Relaxed structures: SrNbO3

In SrNbO3, every Sr atom was replaced by Ca or Ba. Each began in the structure of SrNbO3, and the atoms and the lattice relaxed within its symmetry.

SrNbO3 (Imma), relaxed in r2SCAN:
{"group": "Imma", "cell": {"a": 5.695, "b": 8.043, "c": 5.719}, "sites": [["Nb", "4a", 0, 0, 0], ["O", "4e", 0, 0.25, 0.9583], ["O", "8g", 0.25, 0.0215, 0.25], ["Sr", "4e", 0, 0.25, 0.4981]]}

CaNbO3 (Imma), relaxed in PBEsol:
{"group": "Imma", "cell": {"a": 5.6, "b": 7.803, "c": 5.575}, "sites": [["Ca", "4e", 0, 0.25, 0.4802], ["Nb", "4a", 0, 0, 0], ["O", "4e", 0, 0.25, 0.904], ["O", "8g", 0.25, 0.0527, 0.25]]}

BaNbO3 (Cmmm), held on the lattice of SrNbO3, relaxed in r2SCAN:
{"group": "Cmmm", "cell": {"a": 5.695, "b": 5.719, "c": 4.021}, "sites": [["Ba", "2c", 0, 0.5, 0.5], ["Nb", "2a", 0, 0, 0], ["O", "2d", 0, 0, 0.5], ["O", "4e", 0.25, 0.25, 0]]}

BaNbO3 (Cmmm), held on the lattice of SrNbO3, relaxed in PBEsol:
{"group": "Cmmm", "cell": {"a": 5.665, "b": 5.692, "c": 4.0}, "sites": [["Ba", "2c", 0, 0.5, 0.5], ["Nb", "2a", 0, 0, 0], ["O", "2d", 0, 0, 0.5], ["O", "4e", 0.25, 0.25, 0]]}
